Relaxed structures: MgBe2Te3

Films of MgBe2Te3 with (010) faces were cut to different thicknesses. Each has the bulk's composition, and bare surfaces. Indices refer to the conventional cell of the ordered crystal (Cc). The in-plane lattice was held at the bulk's, and all atoms relaxed.

MgBe2Te3 (Cc), relaxed in HSE06:
{"group": "Cc", "cell": {"a": 7.219, "b": 12.612, "c": 7.151, "beta": 108.56}, "sites": [["Be", "4a", 0.0033, 0.2573, 0.5063], ["Be", "4a", 0.499, 0.0835, 0.5054], ["Mg", "4a", 0.5, 0.4137, 0.4992], ["Te", "4a", 0.0957, 0.4199, 0.3693], ["Te", "4a", 0.1403, 0.2675, 0.8727], ["Te", "4a", 0.1454, 0.1018, 0.4021]]}

MgBe2Te3 (Cc), relaxed in PBEsol:
{"group": "Cc", "cell": {"a": 7.185, "b": 12.567, "c": 7.108, "beta": 108.5}, "sites": [["Be", "4a", 0.0031, 0.2578, 0.5068], ["Be", "4a", 0.4992, 0.0835, 0.5058], ["Mg", "4a", 0.4997, 0.4139, 0.4977], ["Te", "4a", 0.0945, 0.4202, 0.3693], ["Te", "4a", 0.1412, 0.2681, 0.8729], ["Te", "4a", 0.1459, 0.1028, 0.4024]]}

MgBe2Te3 (Cc), relaxed in r2SCAN+D3(BJ):
{"group": "Cc", "cell": {"a": 7.201, "b": 12.581, "c": 7.132, "beta": 108.57}, "sites": [["Be", "4a", 0.0032, 0.2572, 0.5064], ["Be", "4a", 0.4991, 0.0835, 0.5055], ["Mg", "4a", 0, 0.0861, 0.9989], ["Te", "4a", 0.0967, 0.4199, 0.3698], ["Te", "4a", 0.1399, 0.267, 0.8731], ["Te", "4a", 0.1447, 0.1013, 0.4013]]}

The (010) surface of MgBe2Te3 (Cc), 6.3 Å film, relaxed in HSE06:
12
Lattice="7.1511 -0.0025 0 -2.2957 6.8445 0 0 0 17.2787" pbc="T T F"
Te 0.071 2.755 6.485
Te 2.267 5.838 6.502
Mg 6.976 0.108 6.997
Be 2.221 3.541 7.007
Te 3.814 2.374 8.349
Be -1.01 3.285 8.635
Be 1.418 6.706 8.644
Te -0.91 5.797 8.93
Be 6.944 0.118 10.271
Mg 2.253 3.531 10.282
Te -0.16 2.417 10.777
Te 2.499 6.176 10.793

The (010) surface of MgBe2Te3 (Cc), 6.3 Å film, relaxed in PBEsol:
12
Lattice="7.1082 -0.0001 0 -2.2797 6.8141 0 0 0 17.2787" pbc="T T F"
Te 0.066 2.757 6.477
Te 2.244 5.812 6.503
Be 2.215 3.521 7.008
Mg 6.918 0.127 7.06
Te 3.81 2.348 8.321
Be -0.993 3.263 8.631
Be 1.422 6.67 8.648
Te -0.884 5.755 8.958
Mg 2.224 3.534 10.219
Be 6.909 0.114 10.271
Te -0.171 2.405 10.776
Te 2.48 6.164 10.802

The (010) surface of MgBe2Te3 (Cc), 6.3 Å film, relaxed in r2SCAN:
12
Lattice="7.1819 -0.0037 0 -2.3067 6.8693 0 0 0 17.2787" pbc="T T F"
Te 0.071 2.757 6.476
Te 2.283 5.862 6.49
Mg 7.012 0.101 6.981
Be 2.223 3.559 7
Te 3.822 2.388 8.353
Be -1.014 3.296 8.635
Be 1.424 6.729 8.644
Te -0.922 5.824 8.925
Be 6.968 0.122 10.278
Mg 2.268 3.538 10.298
Te -0.154 2.429 10.788
Te 2.508 6.189 10.803

The (010) surface of MgBe2Te3 (Cc), 6.3 Å film, relaxed in r2SCAN+D3(BJ):
12
Lattice="7.1322 -0.0032 0 -2.2904 6.8266 0 0 0 17.2787" pbc="T T F"
Te 0.061 2.742 6.468
Te 2.263 5.834 6.485
Mg 6.977 0.093 6.968
Be 2.207 3.537 6.998
Te 3.796 2.372 8.355
Be -1.004 3.274 8.634
Be 1.417 6.685 8.644
Te -0.916 5.787 8.924
Be 6.918 0.123 10.281
Mg 2.266 3.508 10.311
Te -0.158 2.422 10.794
Te 2.482 6.154 10.81

The (010) surface of MgBe2Te3 (Cc), 12.6 Å film, relaxed in HSE06:
24
Lattice="7.1511 -0.0025 0 -2.2957 6.8445 0 0 0 23.5624" pbc="T T F"
Te 0.019 2.795 6.387
Te 2.209 5.887 6.53
Mg 6.892 0.191 7.057
Be 2.12 3.598 7.074
Te 3.733 2.434 8.392
Be -1.09 3.348 8.486
Be 1.32 6.762 8.619
Te -0.975 5.813 8.897
Te -0.044 2.369 10.493
Mg 2.508 3.367 10.707
Te 2.501 6.14 10.718
Be -2.258 6.789 10.773
Te -1.074 6.141 12.844
Be 1.318 6.788 12.789
Mg -1.068 3.368 12.856
Te 3.532 2.368 13.069
Te 2.6 5.812 14.665
Be -2.255 6.764 14.943
Be 2.485 3.347 15.076
Te 0.158 2.435 15.17
Mg 3.316 0.192 16.506
Be 5.696 3.597 16.488
Te -1.366 5.888 17.032
Te 3.595 2.793 17.176

The (010) surface of MgBe2Te3 (Cc), 12.6 Å film, relaxed in PBEsol:
24
Lattice="7.1082 -0.0001 0 -2.2797 6.8141 0 0 0 23.5624" pbc="T T F"
Te 0.01 2.799 6.383
Te 2.183 5.866 6.539
Mg 6.825 0.221 7.135
Be 2.099 3.587 7.104
Te 3.719 2.416 8.394
Be -1.078 3.33 8.488
Be 1.317 6.731 8.63
Te -0.955 5.772 8.927
Te -0.036 2.347 10.483
Mg 2.51 3.349 10.713
Te 2.493 6.117 10.718
Be -2.236 6.749 10.783
Mg -1.044 3.349 12.849
Te -1.061 6.117 12.845
Be 1.318 6.749 12.779
Te 3.518 2.347 13.079
Te 2.599 5.772 14.635
Be -2.237 6.731 14.933
Be 2.476 3.33 15.075
Te 0.164 2.416 15.168
Mg 3.271 0.221 16.427
Be 5.654 3.587 16.458
Te -1.371 5.866 17.024
Te 3.564 2.799 17.179

The (010) surface of MgBe2Te3 (Cc), 12.6 Å film, relaxed in r2SCAN:
24
Lattice="7.1819 -0.0037 0 -2.3067 6.8693 0 0 0 23.5624" pbc="T T F"
Te 0.019 2.796 6.371
Te 2.225 5.91 6.507
Mg 6.926 0.184 7.032
Be 2.126 3.615 7.053
Te 3.743 2.448 8.383
Be -1.095 3.359 8.477
Be 1.327 6.787 8.604
Te -0.983 5.838 8.879
Te -0.043 2.383 10.5
Mg 2.514 3.378 10.701
Te 2.511 6.154 10.714
Be -2.269 6.816 10.77
Te -1.08 6.156 12.848
Be 1.322 6.814 12.792
Mg -1.077 3.38 12.862
Te 3.548 2.381 13.062
Te 2.608 5.836 14.683
Be -2.264 6.788 14.958
Be 2.496 3.357 15.085
Te 0.152 2.45 15.18
Mg 3.335 0.186 16.531
Be 5.717 3.613 16.509
Te -1.366 5.912 17.056
Te 3.61 2.794 17.191

The (010) surface of MgBe2Te3 (Cc), 12.6 Å film, relaxed in r2SCAN+D3(BJ):
24
Lattice="7.1322 -0.0032 0 -2.2904 6.8266 0 0 0 23.5624" pbc="T T F"
Te 0.009 2.782 6.374
Te 2.205 5.882 6.514
Mg 6.888 0.179 7.043
Be 2.108 3.594 7.063
Te 3.713 2.434 8.4
Be -1.088 3.335 8.485
Be 1.32 6.746 8.616
Te -0.974 5.798 8.897
Te -0.041 2.366 10.5
Mg 2.503 3.357 10.712
Te 2.494 6.117 10.717
Be -2.252 6.77 10.778
Te -1.072 6.118 12.845
Be 1.314 6.769 12.784
Mg -1.063 3.358 12.851
Te 3.525 2.365 13.062
Te 2.592 5.796 14.665
Be -2.246 6.748 14.947
Be 2.478 3.333 15.077
Te 0.147 2.436 15.163
Mg 3.321 0.181 16.519
Be 5.674 3.592 16.499
Te -1.362 5.884 17.049
Te 3.575 2.78 17.189

The (010) surface of MgBe2Te3 (Cc), 18.9 Å film, relaxed in HSE06:
36
Lattice="7.1511 -0.0025 0 -2.2957 6.8445 0 0 0 29.846" pbc="T T F"
Te -0.005 2.815 6.374
Te 2.185 5.905 6.527
Mg 6.87 0.21 7.032
Be 2.096 3.615 7.064
Te 3.709 2.452 8.382
Be -1.114 3.366 8.476
Be 1.295 6.781 8.617
Te -1.001 5.832 8.873
Te -0.071 2.39 10.486
Mg 2.482 3.39 10.691
Te 2.475 6.161 10.721
Be 4.866 6.806 10.742
Te -1.092 6.149 12.795
Be 1.289 6.812 12.802
Mg -1.09 3.38 12.866
Te 3.511 2.386 13.05
Te 2.562 5.845 14.688
Be 4.866 6.783 14.839
Be 2.438 3.362 15.007
Te 0.134 2.424 15.158
Te -1.212 5.81 16.796
Be 6.013 3.389 17.044
Mg 1.337 6.801 16.98
Te 3.632 2.726 17.051
Te 0.047 2.74 19.125
Be 2.438 3.385 19.104
Mg -2.242 6.813 19.155
Te 2.357 5.811 19.36
Te 3.723 2.409 20.973
Be 6.019 3.358 21.229
Be 1.314 6.787 21.37
Te -1.014 5.875 21.464
Be 6.82 0.192 22.782
Mg 2.147 3.633 22.814
Te -0.243 2.484 23.319
Te 2.423 6.236 23.472

The (010) surface of MgBe2Te3 (Cc), 18.9 Å film, relaxed in PBEsol:
36
Lattice="7.1082 -0.0001 0 -2.2797 6.8141 0 0 0 29.846" pbc="T T F"
Te -0.017 2.822 6.38
Te 2.157 5.885 6.552
Mg 6.805 0.241 7.119
Be 2.074 3.605 7.105
Te 3.693 2.434 8.393
Be -1.103 3.349 8.488
Be 1.29 6.751 8.644
Te -0.984 5.793 8.913
Te -0.066 2.37 10.486
Mg 2.481 3.376 10.704
Te 2.464 6.141 10.738
Be 4.842 6.77 10.762
Te -1.08 6.126 12.805
Be 1.286 6.779 12.808
Mg -1.068 3.362 12.869
Te 3.494 2.371 13.064
Te 2.553 5.813 14.68
Be 4.839 6.754 14.838
Be 2.425 3.347 15.008
Te 0.138 2.406 15.166
Te -1.2 5.778 16.782
Te 3.614 2.719 17.041
Be -1.129 3.372 17.038
Mg 1.346 6.769 16.977
Te 0.049 2.734 19.108
Be 2.428 3.363 19.084
Mg -2.213 6.783 19.142
Te 2.349 5.777 19.36
Te 3.71 2.386 20.933
Be 5.984 3.344 21.202
Be 1.311 6.756 21.358
Te -1.001 5.841 21.453
Be 6.768 0.197 22.741
Mg 2.111 3.648 22.727
Te -0.257 2.478 23.294
Te 2.397 6.229 23.466

The (010) surface of MgBe2Te3 (Cc), 18.9 Å film, relaxed in r2SCAN:
36
Lattice="7.1819 -0.0037 0 -2.3067 6.8693 0 0 0 29.846" pbc="T T F"
Te -0.005 2.816 6.348
Te 2.201 5.929 6.492
Mg 6.904 0.203 6.998
Be 2.102 3.632 7.033
Te 3.719 2.466 8.363
Be -1.118 3.377 8.456
Be 1.302 6.805 8.591
Te -1.008 5.857 8.845
Te -0.07 2.404 10.482
Mg 2.488 3.4 10.676
Te 2.484 6.175 10.706
Be 4.886 6.831 10.729
Te -1.098 6.164 12.789
Be 1.293 6.837 12.794
Mg -1.099 3.392 12.86
Te 3.528 2.399 13.035
Te 2.569 5.87 14.694
Be 4.887 6.806 14.841
Be 2.449 3.373 15.005
Te 0.131 2.437 15.152
Te -1.216 5.836 16.811
Mg 1.338 6.824 16.986
Te 3.647 2.727 17.057
Be 6.038 3.401 17.052
Te 0.047 2.742 19.14
Be 2.448 3.399 19.117
Mg -2.256 6.837 19.17
Te 2.368 5.837 19.364
Te 3.736 2.42 21.001
Be 6.046 3.369 21.255
Be 1.319 6.809 21.39
Te -1.025 5.902 21.483
Be 6.846 0.195 22.813
Mg 2.16 3.64 22.848
Te -0.237 2.496 23.354
Te 2.433 6.249 23.498

The (010) surface of MgBe2Te3 (Cc), 18.9 Å film, relaxed in r2SCAN+D3(BJ):
36
Lattice="7.1322 -0.0032 0 -2.2904 6.8266 0 0 0 29.846" pbc="T T F"
Te -0.015 2.802 6.368
Te 2.18 5.901 6.517
Mg 6.866 0.198 7.024
Be 2.084 3.611 7.06
Te 3.69 2.452 8.396
Be -1.111 3.353 8.483
Be 1.295 6.765 8.62
Te -1 5.817 8.879
Te -0.068 2.388 10.501
Mg 2.477 3.38 10.703
Te 2.467 6.138 10.727
Be 4.853 6.787 10.752
Te -1.09 6.125 12.8
Be 1.285 6.793 12.804
Mg -1.085 3.37 12.868
Te 3.506 2.384 13.048
Te 2.551 5.832 14.694
Be 4.852 6.765 14.84
Be 2.431 3.353 15.006
Te 0.13 2.42 15.152
Te -1.205 5.799 16.798
Te 3.622 2.71 17.046
Be 5.996 3.378 17.042
Mg 1.336 6.782 16.978
Te 0.046 2.726 19.119
Be 2.432 3.375 19.094
Mg -2.235 6.795 19.143
Te 2.353 5.8 19.345
Te 3.712 2.402 20.967
Be 6.006 3.35 21.226
Te -1.022 5.867 21.45
Be 1.31 6.765 21.363
Be 6.796 0.196 22.786
Mg 2.155 3.613 22.822
Te -0.241 2.489 23.329
Te 2.406 6.214 23.478
